Relaxed structures: In7GaTe4Se4

The amount of S in In7GaTe4Se4 was varied, by putting it in place of one Se atom (site 2 of 4) in cells of 32 and 16 atoms. In each cell the atoms and the lattice relaxed.

In7GaTe4Se4 (Pm), relaxed in rVV10:
{"group": "Pm", "cell": {"a": 7.347, "b": 4.245, "c": 17.077, "beta": 90.29}, "sites": [["Ga", "1a", 0.6671, 0, 0.0898], ["In", "1a", 0.6711, 0, 0.932], ["In", "1a", 0.9905, 0, 0.4094], ["In", "1a", 0.9993, 0, 0.5742], ["In", "1b", 0.1565, 0.5, 0.9253], ["In", "1b", 0.167, 0.5, 0.0905], ["In", "1b", 0.5059, 0.5, 0.5762], ["In", "1b", 0.5076, 0.5, 0.4098], ["Se", "1a", 0.3535, 0, 0.1553], ["Se", "1a", 0.6646, 0, 0.3362], ["Se", "1b", 0.8174, 0.5, 0.1529], ["Se", "1b", 0.8256, 0.5, 0.8567], ["Te", "1a", 0.3346, 0, 0.8426], ["Te", "1a", 0.672, 0, 0.664], ["Te", "1b", 0.1656, 0.5, 0.3254], ["Te", "1b", 0.1684, 0.5, 0.6598]]}

In7GaTe4Se4 (Pm), relaxed in HSE06+D3(BJ):
{"group": "Pm", "cell": {"a": 7.088, "b": 4.095, "c": 16.717, "beta": 90.21}, "sites": [["Ga", "1a", 0.667, 0, 0.0884], ["In", "1a", 0.6715, 0, 0.9316], ["In", "1a", 0.9906, 0, 0.4105], ["In", "1a", 0.9992, 0, 0.5741], ["In", "1b", 0.1573, 0.5, 0.9255], ["In", "1b", 0.1673, 0.5, 0.0897], ["In", "1b", 0.5053, 0.5, 0.5762], ["In", "1b", 0.5073, 0.5, 0.411], ["Se", "1a", 0.3534, 0, 0.1551], ["Se", "1a", 0.6643, 0, 0.3368], ["Se", "1b", 0.8171, 0.5, 0.1523], ["Se", "1b", 0.8262, 0.5, 0.8558], ["Te", "1a", 0.3354, 0, 0.8417], ["Te", "1a", 0.6715, 0, 0.6648], ["Te", "1b", 0.1659, 0.5, 0.3256], ["Te", "1b", 0.1676, 0.5, 0.6609]]}

S substituting for Se (site 2 of 4) in In7GaTe4Se4 (Pm), 12.5% S, relaxed in r2SCAN+D3(BJ):
32
Lattice="-7.1615 4.1313 0.0241 7.1615 4.1313 -0.0241 0.0578 4.1313 -17.2816" pbc="T T T"
In 1.272 6.197 -15.75
Ga 4.856 8.211 -15.774
Ga -2.306 8.314 -15.75
In 1.245 10.328 -15.745
S -1.244 10.328 -14.85
Se -1.238 6.197 -14.717
Se 2.606 8.257 -14.653
Se -4.556 8.268 -14.629
Te 1.205 6.197 -11.601
Te 1.192 10.328 -11.621
Se -2.38 4.129 -11.39
Se -2.38 8.265 -11.39
In -0.044 4.129 -10.163
In -3.524 6.197 -10.166
In 3.646 6.197 -10.174
In -0.044 8.265 -10.163
In 0.01 4.129 -7.399
In -3.539 6.197 -7.378
In 3.631 6.197 -7.392
In 0.01 8.265 -7.399
Te 1.221 6.197 -5.951
Te -2.348 4.136 -5.887
Te -5.94 6.197 -5.921
Te -2.348 8.258 -5.887
Te -4.742 4.128 -2.624
Te 2.42 4.134 -2.648
Se -1.232 2.066 -2.356
Se -1.227 6.197 -2.385
In 1.152 2.066 -1.233
In 1.141 6.197 -1.236
In -2.344 4.141 -1.105
In 4.818 4.122 -1.13

S substituting for Se (site 2 of 4) in In7GaTe4Se4 (Pm), 12.5% S, relaxed in rVV10:
32
Lattice="-7.3386 4.2305 0.0249 7.3386 4.2305 -0.0249 0.0618 4.2305 -17.0488" pbc="T T T"
In 1.292 6.346 -15.491
Ga 4.99 8.404 -15.514
Ga -2.349 8.518 -15.49
In 1.264 10.576 -15.482
S -1.275 10.576 -14.57
Se -1.267 6.346 -14.428
Se -4.669 8.47 -14.37
Se 2.67 8.453 -14.395
Te 1.241 6.346 -11.506
Te 1.222 10.576 -11.533
Se -2.436 8.463 -11.323
Se 4.902 8.459 -11.348
In -0.051 4.229 -10.073
In -3.605 6.346 -10.074
In 3.748 6.346 -10.078
In -0.051 8.462 -10.073
In 0.011 4.228 -7.26
In 0.011 8.464 -7.26
In -3.618 6.346 -7.229
In 3.73 6.346 -7.24
Te -6.085 6.346 -5.77
Te 1.252 6.346 -5.801
Te -2.397 4.236 -5.72
Te -2.397 8.455 -5.72
Te -4.863 4.228 -2.651
Te 2.476 4.234 -2.676
Se -1.258 6.346 -2.451
Se -1.265 2.115 -2.423
In 1.165 2.115 -1.257
In 1.155 6.346 -1.26
In 4.947 4.22 -1.161
In -2.392 4.241 -1.136

S substituting for Se (site 2 of 4) in In7GaTe4Se4 (Pm), 12.5% S, relaxed in HSE06+D3(BJ):
32
Lattice="-7.0789 4.0793 0.0202 7.0789 4.0793 -0.0202 0.0495 4.0793 -16.7064" pbc="T T T"
In 1.235 6.119 -15.2
Ga 4.798 8.108 -15.224
Ga -2.281 8.209 -15.204
In 1.208 10.198 -15.186
S -1.242 10.198 -14.278
Se -1.239 6.119 -14.152
Se -4.516 8.165 -14.09
Se 2.563 8.152 -14.11
Te 1.196 6.119 -11.271
Te 1.178 10.198 -11.295
Se -2.353 8.162 -11.087
Se 4.726 8.155 -11.107
In -3.48 6.119 -9.855
In 3.611 6.119 -9.852
In -0.05 4.078 -9.847
In -0.05 8.16 -9.847
In 0.007 4.076 -7.113
In -3.496 6.119 -7.089
In 3.592 6.119 -7.093
In 0.007 8.162 -7.113
Te 1.202 6.119 -5.665
Te -2.316 4.085 -5.594
Te -5.875 6.119 -5.638
Te -2.316 8.153 -5.594
Te -4.688 4.074 -2.616
Te 2.39 4.084 -2.636
Se -1.223 2.04 -2.391
Se -1.215 6.119 -2.418
In 1.123 2.04 -1.235
In 1.113 6.119 -1.229
In -2.309 4.09 -1.12
In 4.77 4.069 -1.14

S substituting for Se (site 2 of 4) in In7GaTe4Se4 (Pm), 25% S, relaxed in r2SCAN+D3(BJ):
16
Lattice="0 -4.1209 0 -7.1411 0 0.034 0.0801 0 -17.2621" pbc="T T T"
In -5.876 -2.06 -15.679
Ga -2.249 0 -15.711
S -1.205 -2.06 -14.826
Se -4.508 0 -14.594
Te -5.952 -2.06 -11.579
Se -2.371 0 -11.385
In -3.512 -2.06 -10.151
In -0.042 0 -10.152
In -3.523 -2.06 -7.366
In 0.014 0 -7.389
Te -5.916 -2.06 -5.9
Te -2.338 0 -5.875
Te -4.718 0 -2.601
Se -1.219 -2.06 -2.365
In -5.992 -2.06 -1.185
In -2.321 0 -1.088

S substituting for Se (site 2 of 4) in In7GaTe4Se4 (Pm), 25% S, relaxed in rVV10:
16
Lattice="0 -4.22 0 -7.3166 0 0.0347 0.0849 0 -17.0272" pbc="T T T"
In -6.034 -2.11 -15.415
Ga -2.288 0 -15.446
S -1.232 -2.11 -14.542
Se -4.621 0 -14.335
Te -6.096 -2.11 -11.486
Se -2.427 0 -11.318
In -3.591 -2.11 -10.058
In -0.05 0 -10.06
In -3.6 -2.11 -7.216
In 0.016 0 -7.249
Te -6.06 -2.11 -5.748
Te -2.386 0 -5.708
Te -4.837 0 -2.628
Se -1.25 -2.11 -2.431
In -6.153 -2.11 -1.208
In -2.367 0 -1.117

S substituting for Se (site 2 of 4) in In7GaTe4Se4 (Pm), 25% S, relaxed in HSE06+D3(BJ):
16
Lattice="0 -4.0714 0 -7.0617 0 0.0265 0.0639 0 -16.6711" pbc="T T T"
In -5.846 -2.036 -15.11
Ga -2.238 0 -15.149
S -1.218 -2.036 -14.235
Se -4.482 0 -14.039
Te -5.888 -2.036 -11.249
Se -2.343 0 -11.081
In -3.468 -2.036 -9.839
In -0.05 0 -9.828
In -3.482 -2.036 -7.076
In 0.011 0 -7.096
Te -5.854 -2.036 -5.618
Te -2.312 0 -5.582
Te -4.668 0 -2.59
Se -1.208 -2.036 -2.397
In -5.941 -2.036 -1.185
In -2.287 0 -1.102
